Crystal record: SnSbTe3 (P21/m)

The starting structure is a calculated one from the Alexandria database (agm003708955).

We optimised the atoms and lattice with plane-wave r2SCAN+rVV10 in our DFT code, keeping the symmetry. For comparison we relaxed it with rVV10 (our DFT code).

Computing times, on virtual CPUs of a shared Intel Xeon server
Method | k-points | One run
r2SCAN+rVV10 (our DFT code) | 5×8×3 | 2 min on 2 CPUs
r2SCAN+rVV10 (VASP) | 5×8×3 | not given
rVV10 (our DFT code) | 5×8×3 | 2.8 min on 1 CPU
r2SCAN+SOC (our DFT code) | 5×8×3 | 2.8 min on 4 CPUs
HSE06 (our DFT code) | 5×8×3 | 2.6 min on 8 CPUs
One run is the wall time to compute the 10-atom cell from scratch, at fixed geometry with those k-points, plus any analysis of its bands, orbitals and charges, which differs between methods.

The density of states is a broadened average over interpolated bands, and can be 20% or more from the value at the Fermi level itself.

The crystal is monoclinic (P21/m). Its primitive cell in POSCAR format:
SnSbTe3
1.0
7.3029 0 0.0276
0 4.2565 0
-0.1518 0 10.4227
Sn Sb Te
2 2 6
Direct
0.0849 0.75 0.1879
0.9151 0.25 0.8121
0.4108 0.75 0.807
0.5892 0.25 0.193
0.075 0.75 0.6468
0.925 0.25 0.3532
0.4228 0.75 0.3541
0.5772 0.25 0.6459
0.7485 0.75 0.9996
0.2515 0.25 0.0004

Property | r2SCAN+rVV10 | rVV10
Formation energy (eV/atom) | −0.175 | −0.151
Volume per atom (Å³) | 32.40 | 34.04
Bulk modulus (GPa) | n/a | 33
Density of states at E_F (states/eV per atom) | 0.45 | 0.50
Shear modulus (GPa) | n/a | 7
Highest phonon at Γ (cm⁻¹) | n/a | 151

It has no band gap in r2SCAN+rVV10, and the states at the Fermi level are mainly Te p. It has none in HSE06 either.

At 0 K, rVV10 finds no imaginary vibration at the zone centre.